Crystal record: In7AsSb6 (I-4m2)

The starting structure is that of InSb (F-43m), with 1/7 of the Sb replaced by As in one ordered arrangement.

r2SCAN: meta-GGA DFT (our DFT code), gave the structure
HSE06: hybrid DFT (our DFT code), relaxed for itself
PBEsol: plane-wave DFT (our DFT code), relaxed for itself
HISS+SOC: hybrid DFT (our DFT code), at the r2SCAN geometry

Computing times, on virtual CPUs of a shared AMD EPYC server
Method | k-points | One run
r2SCAN (our DFT code) | 6×6×6 | 2.1 min on 2 CPUs
r2SCAN (VASP) | 6×6×6 | not given
PBEsol (our DFT code) | 6×6×6 | 2.2 min on 1 CPU
r2SCAN+SOC (our DFT code) | 6×6×6 | 2.2 min on 6 CPUs
HISS+SOC (our DFT code) | 3×3×3 | 3.7 min on 12 CPUs
HSE06 (our DFT code) | 4×4×4 | 88 s on 8 CPUs
One run is the wall time to compute the 14-atom cell from scratch, at fixed geometry with those k-points, plus any analysis of its bands, orbitals and charges, which differs between methods. Semilocal runs correct the energies, forces and stresses of HSE06 (our DFT code) for a coarse k-mesh, and a single run's time leaves them out.

HISS is a doubly range-separated hybrid on PBE, with exact exchange only at middle range. The HSE06 k-mesh is coarse, which can put its gap about 0.1 eV off.

The crystal is tetragonal, I-4m2 (No. 119), with a = 4.599 Å, c = 45.315 Å. Its sites are As 2c (0, 1/2, 1/4); In 2a (0, 0, 0), 4e (0, 0, 0.4271), 4e (0, 0, 0.1458), 4e (0, 0, 0.2816); Sb 4f (0, 1/2, 0.1093), 4f (1/2, 0, 0.1821), 4f (1/2, 0, 0.0364).

At 0 K, the machine-learned potential PET-OMAD-S finds no imaginary vibration in a supercell of 56 atoms.

Band gap (eV): r2SCAN gives 0.00, HSE06 gives 0.23, PBEsol gives 0.00, HISS+SOC gives 0.22
Formation energy (eV/atom): r2SCAN gives −0.254, HSE06 gives −0.237, PBEsol gives −0.081
Volume per atom (Å³): r2SCAN gives 34.23, HSE06 gives 34.06, PBEsol gives 33.67

It has no band gap in r2SCAN.